Relaxed structures: Cu2SeSO8

Biaxial strain was applied to Cu2SeSO8 in the (001) plane. Positive strain is tensile. Indices refer to the conventional cell of the ordered crystal (Amm2). The atoms and the rest of the lattice relaxed, so that the only stress is the imposed one.

Cu2SeSO8 (Amm2), -1% biaxial strain in the (001) plane, spin-polarized, relaxed in PBEsol (VASP):
{"group": "Amm2", "cell": {"a": 6.415, "b": 5.33, "c": 7.94}, "sites": [["Cu", "4c", 0.2434, 0, 0.9978], ["O", "4c", 0.1914, 0, 0.7534], ["O", "4c", 0.2793, 0, 0.2391], ["O", "4d", 0, 0.2279, 0.5381], ["O", "4e", 0.5, 0.2427, 0.9724], ["S", "2a", 0, 0, 0.6511], ["Se", "2b", 0.5, 0, 0.3473]]}

Cu2SeSO8 (Amm2), -2% biaxial strain in the (001) plane, spin-polarized, relaxed in PBEsol (VASP):
{"group": "Amm2", "cell": {"a": 6.35, "b": 5.277, "c": 8.013}, "sites": [["Cu", "4c", 0.2432, 0, 0.998], ["O", "4c", 0.1929, 0, 0.753], ["O", "4c", 0.2779, 0, 0.239], ["O", "4d", 0, 0.2292, 0.5384], ["O", "4e", 0.5, 0.2423, 0.9726], ["S", "2a", 0, 0, 0.6517], ["Se", "2b", 0.5, 0, 0.3465]]}

Cu2SeSO8 (Amm2), -3% biaxial strain in the (001) plane, spin-polarized, relaxed in PBEsol (VASP):
{"group": "Amm2", "cell": {"a": 6.286, "b": 5.223, "c": 8.091}, "sites": [["Cu", "4c", 0.2432, 0, 0.9982], ["O", "4c", 0.1945, 0, 0.7524], ["O", "4c", 0.2765, 0, 0.239], ["O", "4d", 0, 0.2303, 0.5385], ["O", "4e", 0.5, 0.2424, 0.973], ["S", "2a", 0, 0, 0.6522], ["Se", "2b", 0.5, 0, 0.3457]]}

Cu2SeSO8 (Amm2), -3% biaxial strain in the (001) plane, other dimensions held, spin-polarized, relaxed in PBEsol (VASP):
{"group": "Amm2", "cell": {"a": 6.286, "b": 5.223, "c": 7.874}, "sites": [["Cu", "4c", 0.2426, 0, 0.9982], ["O", "4c", 0.1954, 0, 0.7486], ["O", "4c", 0.2743, 0, 0.2438], ["O", "4d", 0, 0.2308, 0.5316], ["O", "4e", 0.5, 0.2412, 0.9791], ["S", "2a", 0, 0, 0.6471], ["Se", "2b", 0.5, 0, 0.3506]]}
